Relaxed structures from a DFT study of interstitial Al in C (Fd-3m)

They can include metastable forms, forms that only their symmetry keeps from distorting, and reference structures, such as a clean host or a free molecule. Many lattices were held, and may come from another functional.

A supercell with the defect (1 Al and 64 C atoms, charge -1), relaxed in r2SCAN:
65
Lattice="0 0 7.1222 0 -7.1222 0 7.1222 0 0" pbc="T T T"
C 5.694 -4.811 0.322
C 4.004 -6.665 0.439
C 2.259 -4.86 0.416
C 0.435 -3.196 0.448
C 4.008 -3.102 0.436
C 2.213 -1.435 0.39
C 5.802 -1.452 0.506
C 0.966 -0.884 0.998
C 3.153 -5.729 1.329
C 1.338 -4.029 1.345
C 4.893 -4.02 1.317
C 3.112 -2.228 1.323
C 4.92 -0.451 1.328
C 6.594 -2.387 1.403
C 1.042 -6.745 1.51
C 7.025 -6.044 1.771
C 4.037 -4.887 2.202
C 2.234 -3.121 2.221
C 0.359 -1.513 2.242
C 3.985 -1.314 2.207
C 5.821 -6.74 2.293
C 2.231 -6.469 2.273
C 5.745 -3.184 2.252
C 0.491 -4.849 2.363
C 4.914 -5.789 3.098
C 3.14 -3.99 3.112
C 6.664 -3.992 3.145
C 1.329 -2.247 3.113
C 4.882 -2.221 3.118
C 3.067 -0.411 3.071
C 6.669 -0.523 3.168
C 1.408 -5.673 3.257
C 0.457 -6.682 4.049
C 3.987 -6.669 3.965
C 5.789 -4.872 3.985
C 0.444 -3.097 4.014
C 4.007 -3.091 3.995
C 2.206 -1.312 3.987
C 5.781 -1.348 4.041
C 2.269 -4.843 4.056
C 6.643 -5.753 4.848
C 3.133 -5.77 4.881
C 1.357 -3.963 4.874
C 4.891 -3.984 4.88
C 3.12 -2.203 4.881
C 6.68 -2.219 4.914
C 1.333 -0.445 4.928
C 4.877 -0.42 4.882
C 5.644 -6.546 5.651
C 0.482 -4.832 5.72
C 2.245 -6.655 5.773
C 3.969 -4.858 5.761
C 2.257 -3.134 5.756
C 5.789 -3.092 5.764
C 0.498 -1.427 5.822
C 4.007 -1.313 5.788
C 1.439 -5.694 6.588
C 4.813 -5.722 6.598
C 6.659 -3.983 6.631
C 1.399 -2.347 6.617
C 3.131 -3.975 6.659
C 4.905 -2.221 6.676
C 3.098 -0.441 6.684
Al 6.846 -6.254 7.037
C 7.032 -0.885 7.057

A supercell with the defect (1 Al and 216 C atoms, charge -1), relaxed in r2SCAN:
217
Lattice="0 0 10.6834 0 -10.6834 0 10.6834 0 0" pbc="T T T"
C 9.266 -8.352 0.309
C 7.584 -10.228 0.424
C 5.786 -8.455 0.44
C 2.251 -8.407 0.421
C 0.438 -6.677 0.441
C 4.024 -6.663 0.439
C 7.552 -6.67 0.439
C 2.237 -4.92 0.444
C 5.786 -4.893 0.442
C 9.333 -4.921 0.445
C 4.012 -3.13 0.444
C 7.557 -3.13 0.448
C 2.21 -1.46 0.391
C 5.785 -1.331 0.445
C 3.987 -10.233 0.458
C 0.442 -3.221 0.451
C 9.366 -1.48 0.518
C 0.967 -0.903 1.01
C 6.689 -9.353 1.326
C 3.148 -9.272 1.342
C 1.335 -7.557 1.346
C 4.914 -7.552 1.335
C 8.465 -7.572 1.312
C 3.128 -5.791 1.337
C 6.668 -5.789 1.332
C 10.232 -5.802 1.338
C 1.339 -4.056 1.343
C 8.426 -4.051 1.346
C 4.899 -4.007 1.334
C 3.106 -2.252 1.33
C 6.675 -2.226 1.336
C 8.494 -0.467 1.335
C 4.886 -0.441 1.333
C 10.153 -2.419 1.418
C 1.048 -10.317 1.523
C 10.592 -9.607 1.783
C 5.789 -10.239 2.22
C 7.59 -8.474 2.21
C 4.034 -8.421 2.226
C 2.234 -6.671 2.233
C 5.797 -6.676 2.22
C 9.348 -6.689 2.225
C 0.443 -4.927 2.24
C 4.014 -4.899 2.227
C 7.547 -4.918 2.226
C 2.226 -3.148 2.23
C 5.78 -3.112 2.224
C 3.978 -1.325 2.211
C 7.571 -1.342 2.228
C 9.389 -10.314 2.304
C 2.238 -10.024 2.291
C 9.296 -3.224 2.275
C 0.356 -1.54 2.255
C 0.499 -8.402 2.368
C 8.48 -9.365 3.119
C 4.902 -9.34 3.11
C 6.689 -7.576 3.106
C 3.138 -7.542 3.135
C 1.338 -5.793 3.129
C 4.907 -5.783 3.117
C 8.45 -5.801 3.116
C 10.223 -4.057 3.147
C 3.12 -4.016 3.118
C 6.667 -4.009 3.118
C 1.323 -2.281 3.127
C 8.443 -2.257 3.135
C 4.882 -2.217 3.111
C 3.071 -0.42 3.089
C 6.678 -0.448 3.113
C 10.239 -7.548 3.152
C 10.235 -0.542 3.178
C 1.417 -9.226 3.274
C 3.995 -10.228 3.997
C 7.572 -10.246 4.006
C 5.794 -8.459 3.999
C 9.353 -8.462 4.017
C 0.447 -6.662 4.034
C 4.021 -6.662 4.01
C 7.567 -6.686 4.002
C 2.23 -4.899 4.013
C 5.786 -4.894 4.005
C 9.342 -4.919 4.022
C 0.44 -3.151 4.029
C 4.002 -3.113 4.003
C 7.553 -3.124 4.015
C 9.341 -1.383 4.048
C 2.204 -1.333 3.993
C 5.779 -1.333 4.001
C 0.473 -10.246 4.055
C 2.275 -8.396 4.098
C 10.242 -9.354 4.912
C 3.137 -9.333 4.927
C 6.678 -9.35 4.888
C 4.906 -7.563 4.894
C 8.455 -7.569 4.894
C 1.349 -7.536 4.937
C 3.123 -5.779 4.901
C 6.677 -5.786 4.892
C 10.235 -5.782 4.909
C 1.335 -4.014 4.907
C 4.896 -4.001 4.895
C 8.451 -4.011 4.903
C 10.235 -2.251 4.923
C 3.11 -2.22 4.888
C 6.668 -2.226 4.899
C 1.34 -0.451 4.919
C 8.454 -0.458 4.908
C 4.885 -0.44 4.885
C 2.234 -10.238 5.802
C 5.779 -10.236 5.772
C 9.344 -10.242 5.793
C 4.024 -8.453 5.795
C 7.562 -8.456 5.777
C 0.448 -8.449 5.795
C 2.232 -6.656 5.802
C 5.789 -6.672 5.781
C 9.346 -6.667 5.777
C 0.445 -4.891 5.791
C 4.009 -4.888 5.786
C 7.563 -4.893 5.784
C 2.224 -3.111 5.787
C 5.783 -3.111 5.787
C 9.345 -3.124 5.801
C 0.444 -1.343 5.803
C 4.001 -1.331 5.782
C 7.559 -1.336 5.792
C 1.336 -9.347 6.684
C 4.902 -9.343 6.67
C 8.447 -9.341 6.663
C 3.125 -7.559 6.676
C 6.673 -7.562 6.668
C 10.233 -7.541 6.652
C 1.34 -5.77 6.669
C 4.898 -5.78 6.673
C 8.452 -5.777 6.668
C 3.119 -3.999 6.673
C 6.675 -4 6.676
C 10.236 -4.004 6.68
C 1.334 -2.227 6.687
C 4.895 -2.222 6.674
C 8.456 -2.223 6.688
C 3.118 -0.444 6.684
C 6.66 -0.441 6.664
C 10.235 -0.448 6.688
C 7.542 -10.239 7.544
C 9.34 -8.412 7.519
C 0.448 -6.649 7.536
C 0.431 -10.234 7.575
C 4.016 -10.234 7.56
C 5.777 -8.453 7.554
C 2.235 -8.449 7.556
C 4.01 -6.672 7.564
C 7.559 -6.661 7.551
C 2.229 -4.898 7.554
C 5.786 -4.889 7.563
C 9.345 -4.887 7.557
C 0.445 -3.124 7.57
C 4.011 -3.111 7.561
C 7.566 -3.111 7.571
C 2.222 -1.335 7.577
C 5.783 -1.331 7.567
C 9.35 -1.33 7.585
C 3.131 -9.349 8.442
C 6.65 -9.336 8.435
C 10.2 -9.289 8.389
C 1.346 -7.522 8.41
C 8.439 -7.539 8.427
C 3.125 -5.778 8.448
C 10.234 -5.771 8.429
C 1.345 -4.034 8.44
C 8.449 -0.418 8.446
C 4.894 -7.56 8.451
C 6.671 -5.777 8.45
C 4.9 -4 8.454
C 8.454 -4.006 8.456
C 3.121 -2.236 8.455
C 6.681 -2.218 8.461
C 10.242 -2.24 8.476
C 1.324 -0.45 8.482
C 4.893 -0.444 8.46
C 9.215 -10.087 9.202
C 2.231 -10.219 9.335
C 5.781 -10.235 9.345
C 4.01 -8.451 9.343
C 0.475 -8.373 9.271
C 7.499 -8.411 9.308
C 2.237 -6.66 9.332
C 5.776 -6.662 9.343
C 9.34 -6.64 9.305
C 0.445 -4.913 9.334
C 4.021 -4.902 9.343
C 7.56 -4.891 9.343
C 2.263 -3.194 9.316
C 5.787 -3.109 9.347
C 9.347 -3.134 9.352
C 0.499 -1.448 9.382
C 3.997 -1.334 9.353
C 7.581 -1.328 9.354
C 8.374 -9.267 10.146
C 1.43 -9.24 10.145
C 4.888 -9.348 10.238
C 3.136 -7.535 10.232
C 6.649 -7.545 10.223
C 10.222 -7.508 10.181
C 1.339 -5.794 10.232
C 4.903 -5.777 10.232
C 8.445 -5.786 10.227
C 3.139 -4.039 10.23
C 6.671 -4.005 10.237
C 10.232 -4.049 10.235
C 1.402 -2.382 10.176
C 4.894 -2.223 10.24
C 8.464 -2.25 10.248
C 3.084 -0.45 10.249
C 6.684 -0.442 10.237
Al 10.407 -9.83 10.601
C 10.593 -0.908 10.624

A supercell with the defect (1 Al and 64 C atoms, charge -1), relaxed in HSE06 with r2SCAN's correction to the forces for the k-mesh:
65
Lattice="0 0 7.0868 0 -7.0868 0 7.0868 0 0" pbc="T T T"
C 5.667 -4.797 0.325
C 3.983 -6.64 0.438
C 2.246 -4.845 0.418
C 0.432 -3.186 0.448
C 3.988 -3.096 0.437
C 2.203 -1.436 0.389
C 5.769 -1.454 0.508
C 0.959 -0.891 0.998
C 3.134 -5.707 1.325
C 1.329 -4.015 1.343
C 4.866 -4.007 1.316
C 3.095 -2.225 1.321
C 4.893 -0.455 1.324
C 6.559 -2.382 1.4
C 1.034 -6.719 1.509
C 6.989 -6.024 1.779
C 4.015 -4.871 2.195
C 5.713 -3.177 2.245
C 2.222 -3.114 2.213
C 0.355 -1.513 2.235
C 3.964 -1.316 2.198
C 5.787 -6.716 2.283
C 2.222 -6.445 2.266
C 0.49 -4.83 2.355
C 4.886 -5.767 3.087
C 3.121 -3.978 3.1
C 6.628 -3.977 3.134
C 1.321 -2.243 3.102
C 4.855 -2.216 3.106
C 3.049 -0.416 3.059
C 1.398 -5.653 3.245
C 6.635 -0.527 3.157
C 3.966 -6.645 3.947
C 0.453 -6.656 4.03
C 5.758 -4.856 3.968
C 2.258 -4.826 4.039
C 0.44 -3.089 3.996
C 3.986 -3.084 3.978
C 5.75 -1.351 4.023
C 2.194 -1.315 3.97
C 6.61 -5.729 4.827
C 3.115 -5.749 4.861
C 4.864 -3.971 4.86
C 1.348 -3.948 4.853
C 3.102 -2.199 4.861
C 6.644 -2.215 4.893
C 1.323 -0.451 4.908
C 4.848 -0.428 4.859
C 5.613 -6.521 5.623
C 2.233 -6.631 5.745
C 0.478 -4.815 5.692
C 3.947 -4.842 5.735
C 2.246 -3.127 5.729
C 5.758 -3.085 5.738
C 0.496 -1.428 5.792
C 3.986 -1.316 5.761
C 1.429 -5.67 6.556
C 4.784 -5.7 6.57
C 3.112 -3.962 6.63
C 6.624 -3.97 6.6
C 1.388 -2.342 6.59
C 4.876 -2.218 6.645
C 3.08 -0.447 6.655
Al 6.81 -6.238 7.007
C 6.997 -0.896 7.029

A supercell with the defect (1 Al and 64 C atoms, charge -1), relaxed in PBEsol with r2SCAN's correction to the forces for the k-mesh:
65
Lattice="0 0 7.1099 0 -7.1099 0 7.1099 0 0" pbc="T T T"
C 5.683 -4.809 0.326
C 3.997 -6.664 0.442
C 2.256 -4.86 0.42
C 0.435 -3.197 0.45
C 4 -3.106 0.439
C 2.211 -1.441 0.391
C 5.786 -1.459 0.509
C 0.961 -0.892 0.999
C 3.146 -5.726 1.332
C 1.333 -4.028 1.348
C 4.882 -4.02 1.322
C 3.104 -2.231 1.326
C 4.907 -0.457 1.33
C 6.581 -2.39 1.404
C 1.039 -6.732 1.501
C 7 -6.035 1.776
C 4.028 -4.887 2.204
C 2.23 -3.124 2.22
C 0.357 -1.516 2.241
C 3.976 -1.32 2.206
C 5.804 -6.737 2.293
C 2.227 -6.468 2.272
C 5.732 -3.186 2.254
C 0.49 -4.844 2.362
C 4.901 -5.787 3.099
C 3.132 -3.991 3.111
C 6.65 -3.988 3.145
C 1.325 -2.249 3.112
C 4.871 -2.223 3.116
C 3.057 -0.418 3.069
C 6.657 -0.527 3.166
C 1.4 -5.673 3.255
C 0.455 -6.678 4.042
C 3.977 -6.668 3.96
C 5.777 -4.872 3.982
C 0.442 -3.1 4.009
C 3.999 -3.094 3.992
C 5.769 -1.356 4.036
C 2.202 -1.319 3.982
C 2.266 -4.843 4.052
C 6.632 -5.75 4.843
C 3.126 -5.769 4.877
C 1.353 -3.962 4.869
C 4.88 -3.984 4.877
C 3.112 -2.206 4.877
C 6.666 -2.223 4.908
C 1.328 -0.452 4.922
C 4.864 -0.43 4.875
C 5.629 -6.543 5.638
C 0.481 -4.832 5.713
C 2.255 -3.138 5.747
C 2.241 -6.654 5.765
C 3.962 -4.859 5.755
C 5.777 -3.095 5.757
C 0.497 -1.434 5.808
C 3.999 -1.321 5.781
C 1.439 -5.687 6.579
C 4.802 -5.722 6.595
C 6.647 -3.983 6.623
C 1.393 -2.351 6.611
C 3.124 -3.975 6.653
C 4.892 -2.225 6.668
C 3.09 -0.449 6.678
Al 6.834 -6.259 7.028
C 7.018 -0.904 7.048
